Relaxed structures: Sb4AsPS4

In Sb4AsPS4, one S atom in 12 (site 4 of 4) was replaced by Cl, Se or Te. All runs used one cell of 30 atoms, in which the atoms and the lattice relaxed.

Cl substituting for S (site 4 of 4) in Sb4AsPS4 (Cm), 1 in 12, relaxed in PBEsol (VASP):
30
Lattice="-5.3173 -5.8719 -0.0356 -5.3173 5.8719 -0.0356 4.8797 0 -10.9282" pbc="T T T"
S -4.282 -1.965 -10.109
S 1.058 0 -10.069
S -4.282 1.965 -10.109
Sb -1.791 -2.043 -10.046
Sb -1.791 2.043 -10.046
Sb 3.529 0 -9.79
S -1.99 -3.916 -8.066
S -1.99 3.916 -8.066
Cl -2.103 0 -8.039
Sb 0.875 -1.979 -7.358
Sb 0.875 1.979 -7.358
Sb -4.807 0 -7.08
As 1.31 0 -5.57
As -4.039 -2.024 -5.475
As -4.039 2.024 -5.475
P -1.682 -1.958 -5.393
P -1.682 1.958 -5.393
P -6.98 0 -5.332
Sb -6.597 -2.008 -3.661
Sb -1.283 0 -3.709
Sb -6.597 2.008 -3.661
S -3.751 -3.924 -2.98
S -3.717 0 -2.963
S -3.751 3.924 -2.98
Sb -9.275 0 -1.159
Sb -3.947 -1.962 -1.118
Sb -3.947 1.962 -1.118
S -6.785 0 -1.013
S -1.429 -1.993 -0.928
S -1.429 1.993 -0.928

Se substituting for S (site 4 of 4) in Sb4AsPS4 (Cm), 1 in 12, relaxed in PBEsol (VASP):
30
Lattice="-5.2671 -5.9013 0.0097 -5.2671 5.9013 0.0097 4.9321 0 -11.1034" pbc="T T T"
S -4.155 -1.976 -10.225
S 1.102 0 -10.23
S -4.155 1.976 -10.225
Sb -1.705 -1.99 -9.993
Sb 3.551 0 -9.996
Sb -1.705 1.99 -9.993
S -1.91 -3.936 -8.141
S -1.91 3.936 -8.141
Se -1.859 0 -8.036
Sb 0.942 -1.977 -7.429
Sb 0.942 1.977 -7.429
Sb -4.431 0 -7.323
As -3.966 -1.992 -5.562
As 1.312 0 -5.624
As -3.966 1.992 -5.562
P -1.637 -1.968 -5.406
P -6.9 0 -5.384
P -1.637 1.968 -5.406
Sb -6.539 -1.972 -3.686
Sb -1.279 0 -3.701
Sb -6.539 1.972 -3.686
S -3.697 -3.944 -2.975
S -3.703 0 -2.995
S -3.697 3.944 -2.975
Sb -3.888 -1.968 -1.137
Sb -9.144 0 -1.115
Sb -3.888 1.968 -1.137
S -1.438 -1.945 -0.928
S -6.696 0 -0.895
S -1.438 1.945 -0.928

Te substituting for S (site 4 of 4) in Sb4AsPS4 (Cm), 1 in 12, relaxed in PBEsol (VASP):
30
Lattice="-5.2964 -5.9212 0.014 -5.2964 5.9212 0.014 4.9687 0 -11.191" pbc="T T T"
S -4.144 -2.004 -10.328
S 1.124 0 -10.329
S -4.144 2.004 -10.328
Sb -1.691 -2.03 -10.128
Sb 3.574 0 -10.126
Sb -1.691 2.03 -10.128
S -1.874 -3.952 -8.245
S -1.874 3.952 -8.245
Te -1.789 0 -7.997
Sb 1.025 -2.004 -7.508
Sb 1.025 2.004 -7.508
Sb -4.561 0 -7.243
As 1.329 0 -5.711
As -4 -2.037 -5.555
As -4 2.037 -5.555
P -1.669 -1.981 -5.408
P -6.953 0 -5.367
P -1.669 1.981 -5.408
Sb -6.596 -1.983 -3.679
Sb -1.317 0 -3.707
Sb -6.596 1.983 -3.679
S -3.725 -3.978 -2.973
S -3.74 0 -3.031
S -3.725 3.978 -2.973
Sb -3.914 -1.977 -1.155
Sb -3.914 1.977 -1.155
Sb -9.186 0 -1.107
S -1.463 -1.918 -0.982
S -1.463 1.918 -0.982
S -6.736 0 -0.902
